Crystal record: CoPtNi4Al8 (P2/m)

This crystal was derived from CoNi2Al4 (R-3m) by replacing 50% of the Co by Rh in an ordered pattern, then replacing Rh by Pt.

VASP relaxed the cell in r2SCAN, with PBE PAW potentials (Al, Co, Ni, Pt), a 500 eV cutoff, Gaussian smearing of 0.1 eV. A copy was also relaxed with the machine-learned potential MACE-MPA-0.

Computing times, on virtual CPUs of a shared Intel Xeon server
Method | k-points | One run
r2SCAN (VASP) | 8×5×5 | not given
r2SCAN (GPAW) | 8×5×5 | 8 min on 8 CPUs
TM (VASP) | 8×5×5 | not given
MACE-MPA-0 | n/a | under 1 s on 1 CPU
One run is the wall time to compute the 14-atom cell from scratch, at fixed geometry with those k-points, plus any analysis of its bands, orbitals and charges, which differs between methods.

The properties listed below are for a state with no moment on Co or Ni. The density of states is a broadened average over interpolated bands, and can be 20% or more from the value at the Fermi level itself.

The crystal is monoclinic (P2/m). Its primitive cell in extended XYZ format, in Å:
14
Lattice="2.0271 -3.511 0 2.0348 1.1748 6.5093 -6.0973 -3.5203 -0.003" pbc="T T T"
Al -0.011 -0.006 2.568
Al -2.016 -3.505 2.5
Al -0.019 -2.352 4.006
Al -4.051 -2.339 3.938
Al -2.085 -1.204 0.899
Al -4.004 -4.652 0.95
Al 1.969 -1.204 5.556
Al -1.978 -1.142 5.607
Pt 0 0 0
Co -2.035 -3.516 -0.001
Ni -0.008 -0.005 4.947
Ni -2.027 -3.511 4.948
Ni -0.008 -2.345 1.558
Ni -4.054 -2.341 1.56

At 0 K, MACE-MPA-0 finds no imaginary vibration in a supercell of 56 atoms.

Property | r2SCAN | MACE-MPA-0
Formation energy (eV/atom) | −0.683 | −0.641
Volume per atom (Å³) | 13.27 | 13.62
Bulk modulus (GPa) | n/a | 145
Density of states within 0.4 eV of E_F (states/eV per atom) | 0.27 | n/a

It has no band gap in r2SCAN, and the states at the Fermi level are mainly Ni d and Co d.